LiAl2NbO6 (R3)

LiAl2NbO6 was derived from LiLa2NbO6 (R3) by replacing La by Al.

VASP relaxed the cell in PBEsol, with PBE PAW potentials (Li_sv, O, Al, Nb_sv), a 520 eV cutoff, Gaussian smearing of 0.02 eV, at least 30 steps in each loop of a response to a field. A copy was also relaxed with the hybrid HSE06 (VASP), the machine-learned potential MACE-MPA-0 and r2SCAN (VASP).

Computing times, on virtual CPUs of a shared Intel Xeon server
Method | k-points | One run
PBEsol (VASP) | 5×5×5 | 61 s on 1 CPU
r2SCAN (VASP) | 5×5×5 | 2.7 min on 1 CPU
HSE06 (VASP) | 3×3×3 | 3.3 min on 16 CPUs
RPA@r2SCAN (VASP) | n/a | 64 min on 16 CPUs
MACE-MPA-0 | n/a | under 1 s on 1 CPU
One run is the wall time to compute the 10-atom cell from scratch, at fixed geometry with those k-points, plus any analysis of its bands, orbitals and charges, which differs between methods. Semilocal runs correct the energies, forces and stresses of HSE06 (VASP) for a coarse k-mesh, and a single run's time leaves them out. The RPA's time for a cell covers about twenty starts of its program, on the primitive cell and several k-meshes, which count as one run.

The HSE06 k-mesh is coarse, which can put its gap about 0.05 eV off.

{"space_group": "R3 (No. 146, hexagonal axes)", "abc_angstrom": [4.967, 4.967, 13.29], "angles": [90, 90, 120], "sites": [["Li", "3a", 0, 0, 0.0146], ["O", "9b", 0.0217, 0.624, 0.0581], ["O", "9b", 0.3423, 0.0336, 0.2196], ["Nb", "3a", 0, 0, 0.503], ["Al", "3a", 0, 0, 0.7892], ["Al", "3a", 0, 0, 0.2965]]}

Li has 6 O at 2.01 to 2.31 Å; Nb has 6 O at 1.92 to 2.08 Å; Al has 6 O at 1.84 to 2.02 Å.

Property | PBEsol | HSE06 | MACE-MPA-0 | r2SCAN
Band gap (eV) | 3.56 | 5.28 | n/a | 3.97
Formation energy (eV/atom) | −2.831 | −2.868 | −2.821 | −3.028
Volume per atom (Å³) | 9.47 | 9.42 | 9.86 | 9.43
Mean static permittivity | 15.0 | n/a | n/a | n/a
Bulk modulus (GPa) | 167 | n/a | 139 | n/a
Harmonic-mean electron mass (m_e) | n/a | 2.433 | n/a | 2.466
Harmonic-mean hole mass (m_e) | 2.30 | 2.14 | n/a | 2.31

In PBEsol the gap is nearly direct; the valence edge is mainly O p; the conduction edge is mainly Nb d.

At 0 K, PBEsol finds no imaginary vibration at the zone centre. The RPA's numerical error is about 5 meV per atom in a crystal with a clear gap and 15 in one without, or at times three times that, so it doesn't resolve smaller differences. In RPA@r2SCAN (VASP), at the PBEsol geometry and so with some strain energy, this crystal's formation energy from the elements is −2.959 eV/atom.